TaW3O8 (Cmmm)

This crystal was modelled from TaNb3O8 (Cmmm; itself made from NbO2 by substitution) by replacing Nb by W.

Method
Structure relaxed by PBE in the program VASP.

Computing times, on virtual CPUs of a shared server
Method | k-points | One run
PBE (VASP) | 7×7×6 | 4 min on 2 CPUs
One run is the wall time to compute the 12-atom cell from scratch, at fixed geometry with those k-points, plus any analysis of its bands, orbitals and charges, which differs between methods.

The density of states is a broadened average over interpolated bands, and can be 20% or more from the value at the Fermi level itself.

Structure
Orthorhombic, Cmmm (No. 65), with a = 7.050 Å, b = 7.074 Å, c = 5.558 Å
O 4i (0, 0.279, 0), 8o (0.217, 0, 0.252), 4j (0, 0.291, 1/2)
W 4l (0, 1/2, 0.230), 2d (0, 0, 1/2)
Ta 2a (0, 0, 0)

Properties
Property | PBE
Formation energy (eV/atom) | −2.034
Volume per atom (Å³) | 11.55
Density of states within 0.4 eV of E_F (states/eV per atom) | 0.37

It has no band gap in PBE, and the states at the Fermi level are mainly W d. The machine-learned potential PET-OMat-S has no result, as it relaxes the crystal to another structure.